Relaxed structures: WPt2

Superlattices of WPt2 and MoPt2 were built with (001) interfaces. Each has n planes of W and then n of Mo, and n was varied. Each stands free: its atoms and lattice relaxed, so the two kinds of layer share one in-plane lattice. The two pure crystals are given unstrained, in the same structure.

WPt2 (Immm), relaxed in r2SCAN (VASP):
{"group": "Immm", "cell": {"a": 2.774, "b": 3.963, "c": 8.308}, "sites": [["Pt", "4i", 0, 0, 0.3368], ["W", "2a", 0, 0, 0]]}

MoWPt4 (Pmmm), 1 + 1 superlattice, relaxed in PBEsol (GPAW):
{"group": "Pmmm", "cell": {"a": 2.753, "b": 3.937, "c": 8.258}, "sites": [["Mo", "1a", 0, 0, 0], ["Pt", "2q", 0, 0, 0.3366], ["Pt", "2t", 0.5, 0.5, 0.1637], ["W", "1h", 0.5, 0.5, 0.5]]}

MoWPt4 (Pmmn), 2 + 2 superlattice, relaxed in PBEsol (GPAW):
{"group": "Pmmn", "origin": 2, "cell": {"a": 2.749, "b": 3.942, "c": 16.516}, "sites": [["Mo", "2a", 0.25, 0.25, 0.3754], ["Pt", "2a", 0.25, 0.25, 0.0432], ["Pt", "2a", 0.25, 0.25, 0.2067], ["Pt", "2a", 0.25, 0.25, 0.5433], ["Pt", "2a", 0.25, 0.25, 0.7068], ["W", "2a", 0.25, 0.25, 0.8746]]}
